Relaxed structures: MgPb3Sn2S6

In MgPb3Sn2S6, one Pb atom in 9 (site 1 of 3) was replaced by Ge or Ag. All runs used one cell of 36 atoms, in which the atoms and the lattice relaxed.

MgPb3Sn2S6 (P3m1), relaxed in r2SCAN:
{"group": "P3m1", "cell": {"a": 4.089, "c": 20.284}, "sites": [["Mg", "1a", 0, 0, 0.0035], ["Pb", "1a", 0, 0, 0.4949], ["Pb", "1b", "1/3", "2/3", 0.8461], ["Pb", "1c", "2/3", "1/3", 0.6706], ["S", "1a", 0, 0, 0.2416], ["S", "1a", 0, 0, 0.7596], ["S", "1b", "1/3", "2/3", 0.0728], ["S", "1b", "1/3", "2/3", 0.5838], ["S", "1c", "2/3", "1/3", 0.4074], ["S", "1c", "2/3", "1/3", 0.9381], ["Sn", "1b", "1/3", "2/3", 0.3239], ["Sn", "1c", "2/3", "1/3", 0.1577]]}

MgPb3Sn2S6 (P3m1), relaxed in PBEsol:
{"group": "P3m1", "cell": {"a": 4.052, "c": 20.01}, "sites": [["Mg", "1a", 0, 0, 0.9961], ["Pb", "1a", 0, 0, 0.5049], ["Pb", "1b", "1/3", "2/3", 0.1537], ["Pb", "1c", "2/3", "1/3", 0.3293], ["S", "1a", 0, 0, 0.2406], ["S", "1a", 0, 0, 0.7587], ["S", "1b", "1/3", "2/3", 0.4165], ["S", "1b", "1/3", "2/3", 0.9272], ["S", "1c", "2/3", "1/3", 0.0621], ["S", "1c", "2/3", "1/3", 0.593], ["Sn", "1b", "1/3", "2/3", 0.6759], ["Sn", "1c", "2/3", "1/3", 0.8419]]}

MgPb3Sn2S6 (P3m1), relaxed in r2SCAN+SOC:
{"group": "P3m1", "cell": {"a": 4.083, "c": 20.269}, "sites": [["Mg", "1a", 0, 0, 0.0025], ["Pb", "1a", 0, 0, 0.4946], ["Pb", "1b", "1/3", "2/3", 0.8452], ["Pb", "1c", "2/3", "1/3", 0.6699], ["S", "1a", 0, 0, 0.2423], ["S", "1a", 0, 0, 0.7599], ["S", "1b", "1/3", "2/3", 0.0738], ["S", "1b", "1/3", "2/3", 0.584], ["S", "1c", "2/3", "1/3", 0.4072], ["S", "1c", "2/3", "1/3", 0.9391], ["Sn", "1b", "1/3", "2/3", 0.324], ["Sn", "1c", "2/3", "1/3", 0.1576]]}

Ge substituting for Pb (site 1 of 3) in MgPb3Sn2S6 (P3m1), 1 in 9, relaxed in r2SCAN:
{"group": "P31m", "cell": {"a": 7.064, "c": 20.446}, "sites": [["Ge", "1a", 0, 0, 0.5222], ["Mg", "1a", 0, 0, 0.0036], ["Mg", "2b", "1/3", "2/3", 0.9987], ["Pb", "2b", "1/3", "2/3", 0.4995], ["Pb", "3c", 0, 0.3321, 0.3322], ["Pb", "3c", 0, 0.6678, 0.1566], ["S", "1a", 0, 0, 0.2349], ["S", "1a", 0, 0, 0.7416], ["S", "2b", "1/3", "2/3", 0.2427], ["S", "2b", "1/3", "2/3", 0.7625], ["S", "3c", 0, 0.2994, 0.5863], ["S", "3c", 0, 0.3263, 0.0613], ["S", "3c", 0, 0.6475, 0.9268], ["S", "3c", 0, 0.6551, 0.4154], ["Sn", "3c", 0, 0.3505, 0.8445], ["Sn", "3c", 0, 0.6757, 0.6739]]}

Ge substituting for Pb (site 1 of 3) in MgPb3Sn2S6 (P3m1), 1 in 9, relaxed in PBEsol:
{"group": "P31m", "cell": {"a": 6.987, "c": 19.924}, "sites": [["Ge", "1a", 0, 0, 0.5121], ["Mg", "1a", 0, 0, 0.9974], ["Mg", "2b", "1/3", "2/3", 0.9974], ["Pb", "2b", "1/3", "2/3", 0.5036], ["Pb", "3c", 0, 0.3351, 0.3335], ["Pb", "3c", 0, 0.6672, 0.1561], ["S", "1a", 0, 0, 0.2432], ["S", "1a", 0, 0, 0.7506], ["S", "2b", "1/3", "2/3", 0.242], ["S", "2b", "1/3", "2/3", 0.7577], ["S", "3c", 0, 0.3078, 0.5868], ["S", "3c", 0, 0.3324, 0.0618], ["S", "3c", 0, 0.6633, 0.9257], ["S", "3c", 0, 0.6764, 0.4204], ["Sn", "3c", 0, 0.3386, 0.8412], ["Sn", "3c", 0, 0.6685, 0.6728]]}

Ge substituting for Pb (site 1 of 3) in MgPb3Sn2S6 (P3m1), 1 in 9, relaxed in r2SCAN+SOC:
{"group": "P31m", "cell": {"a": 7.055, "c": 20.452}, "sites": [["Ge", "1a", 0, 0, 0.5226], ["Mg", "1a", 0, 0, 0.0038], ["Mg", "2b", "1/3", "2/3", 0.9991], ["Pb", "2b", "1/3", "2/3", 0.4995], ["Pb", "3c", 0, 0.3332, 0.3325], ["Pb", "3c", 0, 0.6687, 0.157], ["S", "1a", 0, 0, 0.2341], ["S", "1a", 0, 0, 0.7416], ["S", "2b", "1/3", "2/3", 0.243], ["S", "2b", "1/3", "2/3", 0.762], ["S", "3c", 0, 0.2994, 0.5864], ["S", "3c", 0, 0.3261, 0.0607], ["S", "3c", 0, 0.6476, 0.9264], ["S", "3c", 0, 0.6545, 0.4154], ["Sn", "3c", 0, 0.35, 0.8445], ["Sn", "3c", 0, 0.6753, 0.6739]]}

Ag substituting for Pb (site 1 of 3) in MgPb3Sn2S6 (P3m1), 1 in 9, relaxed in r2SCAN:
{"group": "P31m", "cell": {"a": 6.982, "c": 20.412}, "sites": [["Ag", "1a", 0, 0, 0.5028], ["Mg", "1a", 0, 0, 0.9965], ["Mg", "2b", "1/3", "2/3", 0.9967], ["Pb", "2b", "1/3", "2/3", 0.5007], ["Pb", "3c", 0, 0.3341, 0.332], ["Pb", "3c", 0, 0.667, 0.1551], ["S", "1a", 0, 0, 0.2432], ["S", "1a", 0, 0, 0.758], ["S", "2b", "1/3", "2/3", 0.2418], ["S", "2b", "1/3", "2/3", 0.7607], ["S", "3c", 0, 0.3224, 0.5922], ["S", "3c", 0, 0.3335, 0.0625], ["S", "3c", 0, 0.6654, 0.9278], ["S", "3c", 0, 0.6762, 0.4201], ["Sn", "3c", 0, 0.3358, 0.8404], ["Sn", "3c", 0, 0.6693, 0.6696]]}

Ag substituting for Pb (site 1 of 3) in MgPb3Sn2S6 (P3m1), 1 in 9, relaxed in PBEsol:
{"group": "P31m", "cell": {"a": 6.932, "c": 20.045}, "sites": [["Ag", "1a", 0, 0, 0.5062], ["Mg", "1a", 0, 0, 0.9965], ["Mg", "2b", "1/3", "2/3", 0.9967], ["Pb", "2b", "1/3", "2/3", 0.5029], ["Pb", "3c", 0, 0.336, 0.3338], ["Pb", "3c", 0, 0.6676, 0.1558], ["S", "1a", 0, 0, 0.2443], ["S", "1a", 0, 0, 0.7561], ["S", "2b", "1/3", "2/3", 0.2419], ["S", "2b", "1/3", "2/3", 0.7576], ["S", "3c", 0, 0.319, 0.5906], ["S", "3c", 0, 0.3343, 0.0619], ["S", "3c", 0, 0.6672, 0.926], ["S", "3c", 0, 0.6813, 0.4216], ["Sn", "3c", 0, 0.3339, 0.8396], ["Sn", "3c", 0, 0.6658, 0.6704]]}

Ag substituting for Pb (site 1 of 3) in MgPb3Sn2S6 (P3m1), 1 in 9, relaxed in r2SCAN+SOC:
{"group": "P31m", "cell": {"a": 6.972, "c": 20.41}, "sites": [["Ag", "1a", 0, 0, 0.5035], ["Mg", "1a", 0, 0, 0.9969], ["Mg", "2b", "1/3", "2/3", 0.997], ["Pb", "2b", "1/3", "2/3", 0.5004], ["Pb", "3c", 0, 0.3337, 0.3322], ["Pb", "3c", 0, 0.6668, 0.1554], ["S", "1a", 0, 0, 0.2437], ["S", "1a", 0, 0, 0.7578], ["S", "2b", "1/3", "2/3", 0.2416], ["S", "2b", "1/3", "2/3", 0.7605], ["S", "3c", 0, 0.3221, 0.5922], ["S", "3c", 0, 0.3339, 0.0622], ["S", "3c", 0, 0.6656, 0.9276], ["S", "3c", 0, 0.6777, 0.4203], ["Sn", "3c", 0, 0.3356, 0.8404], ["Sn", "3c", 0, 0.6694, 0.6694]]}
